Mo2S3Te (Pm)

Mo2S3Te was built from W2S3Se (Pm) by replacing Se by Te, then replacing W by Mo.

Method
We optimised the atoms and lattice with plane-wave r2SCAN+D3(BJ) in our DFT code, keeping the symmetry. For comparison we relaxed it with the hybrid HSE06+D3(BJ) (our DFT code) and rVV10 (our DFT code).

Computing times, on virtual CPUs of a shared AMD EPYC server
Method | k-points | One run
r2SCAN+D3(BJ) (our DFT code) | 7×11×5 | 88 s on 1 CPU
rVV10 (our DFT code) | 7×11×5 | 60 s on 1 CPU
r2SCAN+rVV10 (VASP) | 7×11×5 | not given
HISS+SOC (our DFT code) | 4×6×3 | 3.7 min on 4 CPUs
HSE06+D3(BJ) (our DFT code) | 7×10×5 | 1.8 min on 4 CPUs
One run is the wall time to compute the 6-atom cell from scratch, at fixed geometry with those k-points, plus any analysis of its bands, orbitals and charges, which differs between methods.

Spin-orbit coupling is left out of the properties listed below, though the crystal holds Te. The formation energy's elemental references include the S8 molecule. HSE06+D3(BJ) (our DFT code): In tests on layered crystals, this functional made a layer's own lattice about 1% too small, and put the layers about 3% too close.

Structure
data_Mo2S3Te
_symmetry_space_group_name_H-M 'Pm'
_symmetry_Int_Tables_number 6
_cell_length_a 5.612
_cell_length_b 3.259
_cell_length_c 6.777
_cell_angle_alpha 90
_cell_angle_beta 105.46
_cell_angle_gamma 90
loop_
_atom_site_label
_atom_site_fract_x
_atom_site_fract_y
_atom_site_fract_z
S1 0.5889 0 0.7654
S2 0.0856 0.5 0.756
S3 0.2372 0.5 0.2262
Te1 0.7581 0 0.2874
Mo1 0.0013 0 0.9923
Mo2 0.4897 0.5 0.9923

Properties
Property | Method and value
Band gap (eV) | r2SCAN+D3(BJ) gives 0.84, HSE06+D3(BJ) gives 1.07, rVV10 gives 0.68
Formation energy (eV/atom) | r2SCAN+D3(BJ) gives −0.851, HSE06+D3(BJ) gives −0.868, rVV10 gives −0.751
Volume per atom (Å³) | r2SCAN+D3(BJ) gives 19.91, HSE06+D3(BJ) gives 18.34, rVV10 gives 20.66
Bulk modulus (GPa) | HSE06+D3(BJ) gives 69, rVV10 gives 50

In r2SCAN+D3(BJ) the gap is indirect; the valence edge is mainly Mo d and S p; the conduction edge is mainly Mo d.

Stability
At 0 K, r2SCAN+D3(BJ) finds no imaginary vibration at the zone centre.